Relaxed structures: MnVSe3

Biaxial strain was applied to MnVSe3 in the (001) plane. Positive strain is tensile. Indices refer to the conventional cell of the ordered crystal (P21/m). The atoms and the rest of the lattice relaxed, so that the only stress is the imposed one.

MnVSe3 (P21/m), +0.75% biaxial strain in the (001) plane, spin-polarized, relaxed in r2SCAN+rVV10:
{"group": "P2_1/m", "cell": {"a": 6.794, "b": 3.516, "c": 9.069, "beta": 108.75}, "sites": [["Mn", "2e", 0.3057, 0.25, 0.9915], ["Se", "2e", 0.0563, 0.75, 0.836], ["Se", "2e", 0.2359, 0.75, 0.4909], ["Se", "2e", 0.46, 0.75, 0.1849], ["V", "2e", 0.1453, 0.25, 0.6507]]}

MnVSe3 (P21/m), +0.75% biaxial strain in the (001) plane, spin-polarized, relaxed in rVV10:
{"group": "P2_1/m", "cell": {"a": 6.905, "b": 3.479, "c": 9.11, "beta": 111.0}, "sites": [["Mn", "2e", 0.1749, 0.75, 0.5213], ["Se", "2e", 0.047, 0.25, 0.3165], ["Se", "2e", 0.2559, 0.25, 0.0085], ["Se", "2e", 0.4387, 0.25, 0.6656], ["V", "2e", 0.3611, 0.75, 0.8552]]}

MnVSe3 (P21/m), +1.5% biaxial strain in the (001) plane, spin-polarized, relaxed in r2SCAN+rVV10:
{"group": "Pm", "cell": {"a": 6.845, "b": 3.542, "c": 9.044, "beta": 108.97}, "sites": [["Mn", "1a", 0.8067, 0, 0.492], ["Mn", "1b", 0.1934, 0.5, 0.5079], ["Se", "1a", 0.039, 0, 0.3149], ["Se", "1a", 0.2668, 0, 0.0099], ["Se", "1a", 0.441, 0, 0.6633], ["Se", "1b", 0.5591, 0.5, 0.3367], ["Se", "1b", 0.7332, 0.5, 0.9901], ["Se", "1b", 0.961, 0.5, 0.6851], ["V", "1a", 0.6462, 0, 0.1506], ["V", "1b", 0.3537, 0.5, 0.8494]]}

MnVSe3 (P21/m), +1.5% biaxial strain in the (001) plane, spin-polarized, relaxed in rVV10:
{"group": "P2_1/m", "cell": {"a": 6.956, "b": 3.505, "c": 9.068, "beta": 111.05}, "sites": [["Mn", "2e", 0.3258, 0.25, 0.4794], ["Se", "2e", 0.0642, 0.75, 0.3357], ["Se", "2e", 0.2409, 0.75, 0.9901], ["Se", "2e", 0.4544, 0.75, 0.6843], ["V", "2e", 0.1402, 0.25, 0.1453]]}

MnVSe3 (P21/m), +2.25% biaxial strain in the (001) plane, spin-polarized, relaxed in r2SCAN+rVV10:
{"group": "P2_1/m", "cell": {"a": 6.895, "b": 3.569, "c": 9.02, "beta": 109.17}, "sites": [["Mn", "2e", 0.3074, 0.25, 0.9927], ["Se", "2e", 0.0617, 0.75, 0.8374], ["Se", "2e", 0.2306, 0.75, 0.4894], ["Se", "2e", 0.4621, 0.75, 0.1854], ["V", "2e", 0.1469, 0.25, 0.6505]]}

MnVSe3 (P21/m), +2.25% biaxial strain in the (001) plane, spin-polarized, relaxed in rVV10:
{"group": "P2_1/m", "cell": {"a": 7.008, "b": 3.531, "c": 9.024, "beta": 111.09}, "sites": [["Mn", "2e", 0.1737, 0.75, 0.0198], ["Se", "2e", 0.0439, 0.25, 0.8148], ["Se", "2e", 0.2624, 0.25, 0.5112], ["Se", "2e", 0.4329, 0.25, 0.1627], ["V", "2e", 0.3586, 0.75, 0.354]]}

MnVSe3 (P21/m), +2.25% biaxial strain in the (001) plane, other dimensions held, spin-polarized, relaxed in r2SCAN+rVV10:
{"group": "P2_1/m", "cell": {"a": 6.9, "b": 3.569, "c": 9.114, "beta": 108.98}, "sites": [["Mn", "2e", 0.3072, 0.25, 0.9924], ["Se", "2e", 0.0623, 0.75, 0.8371], ["Se", "2e", 0.2297, 0.75, 0.4906], ["Se", "2e", 0.4614, 0.75, 0.1838], ["V", "2e", 0.1474, 0.25, 0.6511]]}

MnVSe3 (P21/m), +2.25% biaxial strain in the (001) plane, other dimensions held, spin-polarized, relaxed in rVV10:
{"group": "P2_1/m", "cell": {"a": 7.012, "b": 3.531, "c": 9.179, "beta": 111.4}, "sites": [["Mn", "2e", 0.1743, 0.75, 0.5215], ["Se", "2e", 0.046, 0.25, 0.3183], ["Se", "2e", 0.2621, 0.25, 0.0084], ["Se", "2e", 0.4335, 0.25, 0.6653], ["V", "2e", 0.3577, 0.75, 0.8534]]}
